Relaxed structures: As2Te5

One point defect at a time was put into As2Te5: As-on-Te antisite (2-fold site); Te interstitial. The perfect cell has 35 atoms. Its lattice was held, and the atoms relaxed.

As2Te5 (C2/m), relaxed in rVV10:
{"group": "C2/m", "cell": {"a": 14.245, "b": 4.135, "c": 9.604, "beta": 126.23}, "sites": [["As", "4i", 0.1947, 0.5, 0.8382], ["Te", "2a", 0, 0, 0], ["Te", "4i", 0.0317, 0.5, 0.2593], ["Te", "4i", 0.1742, 0, 0.6351]]}

A neutral As-on-Te antisite (2-fold site) in As2Te5 (C2/m), 35-atom cell, relaxed in rVV10:
35
Lattice="5.0891 0 -8.1445 -9.1171 0 -7.0933 7.1031 10.3373 -0.5256" pbc="T T T"
As -0.453 4.105 -14.235
Te 2.149 8.27 -13.695
Te -1.208 2.056 -12.609
Te -1.246 6.174 -12.597
Te 2.347 2.026 -10.772
Te 2.287 6.255 -10.707
Te 2.287 10.285 -10.707
Te 6.008 6.24 -10.219
Te 6.008 10.299 -10.219
Te -1.682 8.27 -9.833
Te -1.128 4.126 -9.685
As 8.766 10.192 -9.732
As 1.275 8.27 -9.21
As 1.588 4.106 -9.13
As -5.515 2.096 -8.604
Te 5.044 0.011 -8.127
Te 5.132 4.164 -8.147
Te 5.117 8.27 -8.13
Te -1.971 2.038 -7.622
Te -2.059 6.191 -7.601
As 8.55 8.27 -7.151
As 1.561 2.098 -6.616
As 1.54 6.224 -6.636
As 1.54 10.315 -6.636
Te 4.245 6.223 -6.059
Te 4.245 10.317 -6.059
Te 4.281 2.091 -6.041
Te -2.822 4.111 -5.515
Te 0.768 0.028 -4.978
Te 0.806 4.147 -4.99
Te 0.832 8.27 -4.949
Te 4.361 4.176 -3.153
As 4.358 8.27 -3.152
Te 0.886 2.077 -2.066
As 3.676 6.348 -1.588

A neutral Te interstitial in As2Te5 (C2/m), 35-atom cell, relaxed in rVV10:
36
Lattice="5.0891 0 -8.1445 -9.1171 0 -7.0933 7.1031 10.3373 -0.5256" pbc="T T T"
As -1.07 4.169 -14.307
Te 2.221 8.243 -13.58
Te -1.343 2.069 -12.619
Te -1.344 6.153 -12.507
Te 1.808 1.904 -10.589
Te 2.41 6.095 -10.644
Te -4.589 0.045 -10.252
Te 6.03 6.179 -10.21
Te 6.089 10.274 -10.11
Te -1.191 4.168 -9.598
Te -1.015 8.219 -9.646
As 8.783 10.09 -9.419
As 1.686 8.206 -9.114
As 1.502 4.095 -8.981
As -4.856 2.025 -8.476
Te 5.118 4.076 -8.104
Te 5.138 8.226 -8.126
Te -1.907 10.269 -7.61
Te -1.969 2.062 -7.533
Te -2 6.208 -7.501
As 8.642 8.22 -7.044
As 1.434 6.476 -6.812
As 1.699 1.938 -6.66
As -5.589 0.04 -6.092
Te 4.126 6.229 -6.112
Te 4.399 1.97 -6.033
Te 4.225 10.287 -6.022
Te -3.178 4.134 -5.661
Te 7.854 10.309 -5.517
Te 1.38 4.185 -5.154
Te 0.783 8.342 -4.978
Te -0.904 3.063 -3.779
Te 4.536 4.153 -3.054
Te 4.42 8.192 -3.076
Te 1.263 1.998 -1.822
As 3.65 6.163 -1.453
